Relaxed structures: SnS

A uniaxial stress strained a sheet of SnS along a shortest lattice vector. Positive strain is tensile. The atoms and the rest of the lattice relaxed, so that the only stress is the imposed one.

A sheet of SnS, +0.8% uniaxial strain along a shortest lattice vector, relaxed in PBEsol:
4
Lattice="4.0717 0 0 0 4.0757 0 0 0 15.9599" pbc="T T F"
Sn 1.018 3.675 6.568
S 3.054 1.789 6.841
S 1.018 3.827 9.119
Sn 3.054 1.637 9.392

A sheet of SnS, +1.6% uniaxial strain along a shortest lattice vector, relaxed in PBEsol:
4
Lattice="4.104 0 0 0 4.0528 0 0 0 15.9599" pbc="T T F"
Sn 1.026 3.661 6.573
S 3.078 1.772 6.836
S 1.026 3.799 9.124
Sn 3.078 1.635 9.386

A sheet of SnS, +3.2% uniaxial strain along a shortest lattice vector, relaxed in PBEsol:
4
Lattice="4.1687 0 0 0 4.0109 0 0 0 15.9599" pbc="T T F"
Sn 1.042 3.639 6.585
S 3.127 1.738 6.827
S 1.042 3.744 9.133
Sn 3.127 1.634 9.375

A sheet of SnS, +3.2% uniaxial strain along a shortest lattice vector, other dimensions held, relaxed in PBEsol:
4
Lattice="4.1687 0 0 0 4.1005 0 0 0 15.9599" pbc="T T F"
Sn 1.042 3.669 6.597
S 3.127 1.829 6.82
S 1.042 3.88 9.14
Sn 3.127 1.618 9.363
